Relaxed structures: HgZn3Se4

In HgZn3Se4, one Hg atom in 4 was replaced by Ag, Cd or Bi. All runs used one cell of 32 atoms, in which the atoms and the lattice relaxed.

Ag substituting for Hg in HgZn3Se4 (Pmn21), 1 in 4, relaxed in r2SCAN:
32
Lattice="0 7.0644 6.7243 0 -7.0688 6.7289 8.0982 -0.0022 6.7266" pbc="T T T"
Zn 0 1.186 3.381
Se 0 -1.133 4.102
Se 1.905 2.42 4.309
Ag 0 -1.17 6.716
Zn 4.015 -1.236 6.749
Hg 0 5.898 6.703
Zn 2.031 -4.671 6.772
Zn 1.998 2.359 6.771
Se 4.045 1.131 7.426
Se 0 -5.74 7.654
Se 2.094 -2.411 7.667
Se 5.951 -2.427 7.665
Se 0 1.288 7.655
Se 2.147 4.64 7.663
Hg 4.047 -5.902 10.085
Zn 2.027 -2.386 10.103
Zn 6.11 -2.359 10.123
Zn 0 1.238 10.085
Hg 4.051 1.164 10.083
Zn 1.988 4.707 10.121
Zn 6.071 4.681 10.101
Se 0 -1.133 10.785
Se 6.183 -4.639 11.037
Se 4.055 -1.337 11.02
Se 1.915 2.427 11.035
Se 6.193 2.418 11.036
Se 4.043 5.73 11.018
Zn 6.067 -4.674 13.499
Zn 4.083 -1.238 13.476
Zn 6.1 2.357 13.498
Se 4.054 1.128 14.153
Se 6.004 -2.413 14.393

Ag substituting for Hg in HgZn3Se4 (Pmn21), 1 in 4, relaxed in PBEsol:
32
Lattice="0 7.0147 6.679 0 -7.0189 6.6835 8.0443 -0.0021 6.6813" pbc="T T T"
Zn 0 1.172 3.355
Se 0 -1.127 4.098
Se 1.894 2.401 4.278
Zn 2.019 -4.636 6.727
Ag 0 -1.161 6.674
Zn 3.988 -1.223 6.704
Zn 1.984 2.341 6.726
Hg 0 5.855 6.66
Se 4.018 1.127 7.383
Se 0 -5.705 7.599
Se 2.065 -2.383 7.607
Se 5.915 -2.408 7.611
Se 0 1.258 7.596
Se 2.129 4.609 7.609
Hg 4.02 -5.861 10.022
Zn 2.013 -2.368 10.031
Zn 0 1.223 10.015
Hg 4.025 1.156 10.02
Zn 6.031 4.649 10.028
Zn 6.071 -2.341 10.053
Zn 1.973 4.675 10.051
Se 0 -1.129 10.718
Se 4.028 -1.324 10.943
Se 4.016 5.693 10.941
Se 6.14 -4.609 10.961
Se 1.904 2.408 10.958
Se 6.15 2.399 10.959
Zn 6.025 -4.638 13.408
Zn 4.056 -1.225 13.385
Zn 6.061 2.338 13.408
Se 4.027 1.125 14.064
Se 5.979 -2.385 14.288

Cd substituting for Hg in HgZn3Se4 (Pmn21), 1 in 4, relaxed in r2SCAN:
32
Lattice="0 7.0698 6.7139 0 -7.0696 6.7137 8.1675 0.0001 6.7138" pbc="T T T"
Zn 0 1.221 3.384
Se 0 -1.138 4.08
Se 1.929 2.421 4.292
Cd 0 -1.164 6.731
Zn 4.085 -1.231 6.738
Hg 0 5.901 6.706
Zn 2.045 -4.697 6.75
Zn 2.046 2.375 6.75
Se 4.084 1.139 7.404
Se 0 -5.736 7.642
Se 2.142 -2.413 7.642
Se 0 1.326 7.633
Se 6.015 -2.419 7.653
Se 2.152 4.651 7.653
Hg 4.083 -5.902 10.063
Zn 2.039 -2.373 10.1
Zn 6.136 -2.369 10.111
Zn 0 1.23 10.09
Hg 4.085 1.168 10.064
Zn 2.031 4.701 10.111
Zn 6.128 4.697 10.1
Se 0 -1.138 10.76
Se 6.238 -4.651 11.005
Se 4.083 -1.338 10.995
Se 1.929 2.419 11.005
Se 6.238 2.421 11.006
Se 4.085 5.732 10.995
Zn 6.122 -4.697 13.464
Zn 4.082 -1.231 13.452
Zn 6.122 2.375 13.464
Se 4.083 1.139 14.118
Se 6.025 -2.413 14.355

Cd substituting for Hg in HgZn3Se4 (Pmn21), 1 in 4, relaxed in PBEsol:
32
Lattice="0 7.026 6.67 0 -7.026 6.6699 8.1155 0 6.67" pbc="T T T"
Zn 0 1.212 3.362
Se 0 -1.133 4.056
Se 1.92 2.405 4.261
Zn 2.032 -4.669 6.706
Cd 0 -1.158 6.685
Zn 4.058 -1.22 6.694
Zn 2.033 2.359 6.706
Hg 0 5.864 6.666
Se 4.059 1.134 7.362
Se 0 -5.705 7.589
Se 2.125 -2.396 7.589
Se 5.979 -2.403 7.601
Se 0 1.312 7.58
Se 2.136 4.623 7.601
Hg 4.057 -5.865 10.002
Zn 2.025 -2.357 10.034
Zn 6.097 -2.354 10.045
Zn 0 1.219 10.023
Hg 4.059 1.161 10.002
Zn 2.019 4.672 10.045
Zn 6.091 4.669 10.034
Se 0 -1.133 10.697
Se 6.196 -4.624 10.931
Se 4.057 -1.324 10.92
Se 1.92 2.402 10.931
Se 6.195 2.405 10.931
Se 4.059 5.702 10.92
Zn 6.083 -4.669 13.376
Zn 4.057 -1.22 13.364
Zn 6.082 2.359 13.376
Se 4.057 1.134 14.032
Se 5.99 -2.396 14.259

Bi substituting for Hg in HgZn3Se4 (Pmn21), 1 in 4, relaxed in r2SCAN:
32
Lattice="0 7.1461 6.7458 0 -7.1349 6.734 8.2347 0.0056 6.7399" pbc="T T T"
Zn 0 1.205 3.398
Se 0 -1.143 4.136
Se 1.944 2.43 4.317
Hg 0 5.971 6.466
Zn 4.186 -1.229 6.744
Zn 2.057 -4.846 6.753
Zn 2.135 2.493 6.767
Bi 0 -1.18 7.251
Se 4.094 1.128 7.434
Se 0 -5.806 7.67
Se 2.386 -2.598 7.711
Se 6.098 -2.39 7.678
Se 0 1.634 7.695
Se 2.137 4.75 7.684
Hg 4.116 -5.945 10.097
Zn 6.216 -2.359 10.146
Hg 4.119 1.196 10.103
Zn 0 1.351 10.137
Zn 2.14 -2.442 10.161
Zn 6.095 4.698 10.167
Zn 2.018 4.781 10.152
Se 0 -1.14 10.463
Se 6.272 -4.674 11.045
Se 4.136 -1.327 11.037
Se 4.099 5.814 11.042
Se 6.291 2.436 11.057
Se 1.963 2.466 11.051
Zn 6.178 -4.841 13.493
Zn 4.049 -1.223 13.484
Zn 6.1 2.499 13.507
Se 4.141 1.134 14.174
Se 5.848 -2.592 14.451

Bi substituting for Hg in HgZn3Se4 (Pmn21), 1 in 4, relaxed in PBEsol:
32
Lattice="0 7.1027 6.6936 0 -7.0934 6.684 8.1808 0.0046 6.6888" pbc="T T T"
Zn 0 1.192 3.376
Se 0 -1.137 4.133
Se 1.933 2.414 4.277
Hg 0 5.933 6.441
Zn 2.04 -4.821 6.696
Zn 4.158 -1.215 6.688
Zn 2.125 2.474 6.711
Bi 0 -1.184 7.198
Se 4.071 1.125 7.381
Se 0 -5.794 7.605
Se 6.067 -2.372 7.613
Se 0 1.624 7.629
Se 2.114 4.726 7.618
Se 2.383 -2.591 7.655
Hg 4.088 -5.908 10.024
Hg 4.093 1.19 10.029
Zn 2.119 -2.423 10.085
Zn 6.177 -2.345 10.072
Zn 0 1.331 10.054
Zn 6.061 4.675 10.089
Zn 2.003 4.753 10.077
Se 0 -1.135 10.42
Se 4.11 -1.312 10.945
Se 4.071 5.786 10.95
Se 6.228 -4.648 10.952
Se 1.952 2.45 10.957
Se 6.248 2.419 10.965
Zn 6.141 -4.816 13.384
Zn 4.023 -1.21 13.377
Zn 6.056 2.478 13.4
Se 4.11 1.129 14.07
Se 5.798 -2.586 14.343
